Relaxed structures: Ti2MoGe6

Biaxial strain was applied to Ti2MoGe6 in the (001) plane. Positive strain is tensile. Indices refer to the conventional cell of the ordered crystal (C222). On the hexagonal axes of the simpler crystal in which Ti and Mo aren't told apart, (001) is of the type {0001}. The atoms and the rest of the lattice relaxed, so that the only stress is the imposed one.

Ti2MoGe6 (C222), relaxed in r2SCAN+SOC (our DFT code):
{"group": "C222", "cell": {"a": 4.891, "b": 8.488, "c": 6.709}, "sites": [["Ge", "4g", 0, 0.3311, 0], ["Ge", "8l", 0.2428, 0.4182, 0.3317], ["Mo", "2a", 0, 0, 0], ["Ti", "4k", 0.25, 0.25, 0.6659]]}

Ti2MoGe6 (C222), relaxed in LDA (CP2K):
{"group": "C222", "cell": {"a": 4.827, "b": 8.367, "c": 6.622}, "sites": [["Ge", "4g", 0, 0.3309, 0], ["Ge", "8l", 0.2433, 0.4176, 0.3326], ["Mo", "2a", 0, 0, 0], ["Ti", "4k", 0.25, 0.25, 0.6663]]}

Ti2MoGe6 (C222), -1% biaxial strain in the (001) plane, relaxed in r2SCAN (our DFT code):
{"group": "C222", "cell": {"a": 4.842, "b": 8.404, "c": 6.73}, "sites": [["Ge", "4g", 0, 0.3315, 0], ["Ge", "8l", 0.2429, 0.4181, 0.332], ["Mo", "2a", 0, 0, 0], ["Ti", "4k", 0.25, 0.25, 0.666]]}

Ti2MoGe6 (C222), -1% biaxial strain in the (001) plane, relaxed in PBEsol (our DFT code):
{"group": "C222", "cell": {"a": 4.81, "b": 8.339, "c": 6.706}, "sites": [["Ge", "4g", 0, 0.3314, 0], ["Ge", "8l", 0.244, 0.4176, 0.3324], ["Mo", "2a", 0, 0, 0], ["Ti", "4k", 0.25, 0.25, 0.6662]]}

Ti2MoGe6 (C222), -1% biaxial strain in the (001) plane, relaxed in r2SCAN+SOC (our DFT code):
{"group": "C222", "cell": {"a": 4.842, "b": 8.403, "c": 6.73}, "sites": [["Ge", "4g", 0, 0.3315, 0], ["Ge", "8l", 0.2429, 0.4181, 0.332], ["Mo", "2a", 0, 0, 0], ["Ti", "4k", 0.25, 0.25, 0.666]]}

Ti2MoGe6 (C222), -1% biaxial strain in the (001) plane, relaxed in HSE06 (our DFT code):
{"group": "C222", "cell": {"a": 4.824, "b": 8.369, "c": 6.701}, "sites": [["Ge", "4g", 0, 0.3313, 0], ["Ge", "8l", 0.2426, 0.4183, 0.3319], ["Mo", "2a", 0, 0, 0], ["Ti", "4k", 0.25, 0.25, 0.6659]]}

Ti2MoGe6 (C222), -1% biaxial strain in the (001) plane, relaxed in LDA (CP2K):
{"group": "C222", "cell": {"a": 4.778, "b": 8.283, "c": 6.643}, "sites": [["Ge", "4g", 0, 0.3313, 0], ["Ge", "8l", 0.2432, 0.4175, 0.3328], ["Mo", "2a", 0, 0, 0], ["Ti", "4k", 0.25, 0.25, 0.6664]]}

Ti2MoGe6 (C222), -0.5% biaxial strain in the (001) plane, relaxed in r2SCAN (our DFT code):
{"group": "C222", "cell": {"a": 4.866, "b": 8.446, "c": 6.72}, "sites": [["Ge", "4g", 0, 0.3313, 0], ["Ge", "8l", 0.2429, 0.4182, 0.3319], ["Mo", "2a", 0, 0, 0], ["Ti", "4k", 0.25, 0.25, 0.666]]}

Ti2MoGe6 (C222), -0.5% biaxial strain in the (001) plane, relaxed in PBEsol (our DFT code):
{"group": "C222", "cell": {"a": 4.834, "b": 8.381, "c": 6.696}, "sites": [["Ge", "4g", 0, 0.3313, 0], ["Ge", "8l", 0.244, 0.4177, 0.3323], ["Mo", "2a", 0, 0, 0], ["Ti", "4k", 0.25, 0.25, 0.6662]]}

Ti2MoGe6 (C222), -0.5% biaxial strain in the (001) plane, relaxed in r2SCAN+SOC (our DFT code):
{"group": "C222", "cell": {"a": 4.866, "b": 8.445, "c": 6.72}, "sites": [["Ge", "4g", 0, 0.3313, 0], ["Ge", "8l", 0.2429, 0.4182, 0.3319], ["Mo", "2a", 0, 0, 0], ["Ti", "4k", 0.25, 0.25, 0.666]]}

Ti2MoGe6 (C222), -0.5% biaxial strain in the (001) plane, relaxed in HSE06 (our DFT code):
{"group": "C222", "cell": {"a": 4.849, "b": 8.411, "c": 6.691}, "sites": [["Ge", "4g", 0, 0.3312, 0], ["Ge", "8l", 0.2425, 0.4184, 0.3318], ["Mo", "2a", 0, 0, 0], ["Ti", "4k", 0.25, 0.25, 0.6658]]}

Ti2MoGe6 (C222), -0.5% biaxial strain in the (001) plane, relaxed in LDA (CP2K):
{"group": "C222", "cell": {"a": 4.802, "b": 8.325, "c": 6.633}, "sites": [["Ge", "4g", 0, 0.3311, 0], ["Ge", "8l", 0.2433, 0.4176, 0.3327], ["Mo", "2a", 0, 0, 0], ["Ti", "4k", 0.25, 0.25, 0.6663]]}

Ti2MoGe6 (C222), +0.5% biaxial strain in the (001) plane, relaxed in r2SCAN (our DFT code):
{"group": "C222", "cell": {"a": 4.915, "b": 8.531, "c": 6.698}, "sites": [["Ge", "4g", 0, 0.3309, 0], ["Ge", "8l", 0.2428, 0.4183, 0.3316], ["Mo", "2a", 0, 0, 0], ["Ti", "4k", 0.25, 0.25, 0.6658]]}

Ti2MoGe6 (C222), +0.5% biaxial strain in the (001) plane, relaxed in PBEsol (our DFT code):
{"group": "C222", "cell": {"a": 4.883, "b": 8.465, "c": 6.676}, "sites": [["Ge", "4g", 0, 0.3309, 0], ["Ge", "8l", 0.244, 0.4177, 0.3321], ["Mo", "2a", 0, 0, 0], ["Ti", "4k", 0.25, 0.25, 0.666]]}

Ti2MoGe6 (C222), +0.5% biaxial strain in the (001) plane, relaxed in r2SCAN+SOC (our DFT code):
{"group": "C222", "cell": {"a": 4.915, "b": 8.53, "c": 6.698}, "sites": [["Ge", "4g", 0, 0.3309, 0], ["Ge", "8l", 0.2428, 0.4183, 0.3316], ["Mo", "2a", 0, 0, 0], ["Ti", "4k", 0.25, 0.25, 0.6659]]}

Ti2MoGe6 (C222), +0.5% biaxial strain in the (001) plane, relaxed in HSE06 (our DFT code):
{"group": "C222", "cell": {"a": 4.897, "b": 8.496, "c": 6.669}, "sites": [["Ge", "4g", 0, 0.3308, 0], ["Ge", "8l", 0.2424, 0.4185, 0.3315], ["Mo", "2a", 0, 0, 0], ["Ti", "4k", 0.25, 0.25, 0.6658]]}

Ti2MoGe6 (C222), +0.5% biaxial strain in the (001) plane, relaxed in LDA (CP2K):
{"group": "C222", "cell": {"a": 4.851, "b": 8.409, "c": 6.612}, "sites": [["Ge", "4g", 0, 0.3307, 0], ["Ge", "8l", 0.2434, 0.4176, 0.3324], ["Mo", "2a", 0, 0, 0], ["Ti", "4k", 0.25, 0.25, 0.6662]]}

Ti2MoGe6 (C222), +1% biaxial strain in the (001) plane, relaxed in r2SCAN (our DFT code):
{"group": "C222", "cell": {"a": 4.94, "b": 8.573, "c": 6.687}, "sites": [["Ge", "4g", 0, 0.3306, 0], ["Ge", "8l", 0.2428, 0.4184, 0.3314], ["Mo", "2a", 0, 0, 0], ["Ti", "4k", 0.25, 0.25, 0.6658]]}

Ti2MoGe6 (C222), +1% biaxial strain in the (001) plane, relaxed in PBEsol (our DFT code):
{"group": "C222", "cell": {"a": 4.907, "b": 8.507, "c": 6.665}, "sites": [["Ge", "4g", 0, 0.3307, 0], ["Ge", "8l", 0.2441, 0.4178, 0.3319], ["Mo", "2a", 0, 0, 0], ["Ti", "4k", 0.25, 0.25, 0.666]]}

Ti2MoGe6 (C222), +1% biaxial strain in the (001) plane, relaxed in r2SCAN+SOC (our DFT code):
{"group": "C222", "cell": {"a": 4.94, "b": 8.572, "c": 6.687}, "sites": [["Ge", "4g", 0, 0.3306, 0], ["Ge", "8l", 0.2428, 0.4184, 0.3315], ["Mo", "2a", 0, 0, 0], ["Ti", "4k", 0.25, 0.25, 0.6658]]}

Ti2MoGe6 (C222), +1% biaxial strain in the (001) plane, relaxed in HSE06 (our DFT code):
{"group": "C222", "cell": {"a": 4.922, "b": 8.538, "c": 6.658}, "sites": [["Ge", "4g", 0, 0.3305, 0], ["Ge", "8l", 0.2423, 0.4186, 0.3314], ["Mo", "2a", 0, 0, 0], ["Ti", "4k", 0.25, 0.25, 0.6658]]}

Ti2MoGe6 (C222), +1% biaxial strain in the (001) plane, relaxed in LDA (CP2K):
{"group": "C222", "cell": {"a": 4.875, "b": 8.451, "c": 6.601}, "sites": [["Ge", "4g", 0, 0.3305, 0], ["Ge", "8l", 0.2434, 0.4177, 0.3323], ["Mo", "2a", 0, 0, 0], ["Ti", "4k", 0.25, 0.25, 0.6662]]}

Ti2MoGe6 (C222), +1% biaxial strain in the (001) plane, other dimensions held, relaxed in r2SCAN (our DFT code):
{"group": "C222", "cell": {"a": 4.94, "b": 8.573, "c": 6.709}, "sites": [["Ge", "4g", 0, 0.3307, 0], ["Ge", "8l", 0.2428, 0.4184, 0.3314], ["Mo", "2a", 0, 0, 0], ["Ti", "4k", 0.25, 0.25, 0.6658]]}

Ti2MoGe6 (C222), +1% biaxial strain in the (001) plane, other dimensions held, relaxed in PBEsol (our DFT code):
{"group": "C222", "cell": {"a": 4.907, "b": 8.507, "c": 6.686}, "sites": [["Ge", "4g", 0, 0.3307, 0], ["Ge", "8l", 0.2441, 0.4178, 0.3319], ["Mo", "2a", 0, 0, 0], ["Ti", "4k", 0.25, 0.25, 0.666]]}

Ti2MoGe6 (C222), +1% biaxial strain in the (001) plane, other dimensions held, relaxed in r2SCAN+SOC (our DFT code):
{"group": "C222", "cell": {"a": 4.94, "b": 8.572, "c": 6.709}, "sites": [["Ge", "4g", 0, 0.3307, 0], ["Ge", "8l", 0.2428, 0.4184, 0.3314], ["Mo", "2a", 0, 0, 0], ["Ti", "4k", 0.25, 0.25, 0.6658]]}

Ti2MoGe6 (C222), +1% biaxial strain in the (001) plane, other dimensions held, relaxed in HSE06 (our DFT code):
{"group": "C222", "cell": {"a": 4.922, "b": 8.538, "c": 6.68}, "sites": [["Ge", "4g", 0, 0.3306, 0], ["Ge", "8l", 0.2423, 0.4186, 0.3313], ["Mo", "2a", 0, 0, 0], ["Ti", "4k", 0.25, 0.25, 0.6658]]}

Ti2MoGe6 (C222), +1% biaxial strain in the (001) plane, other dimensions held, relaxed in LDA (CP2K):
{"group": "C222", "cell": {"a": 4.875, "b": 8.451, "c": 6.622}, "sites": [["Ge", "4g", 0, 0.3305, 0], ["Ge", "8l", 0.2434, 0.4177, 0.3322], ["Mo", "2a", 0, 0, 0], ["Ti", "4k", 0.25, 0.25, 0.6662]]}
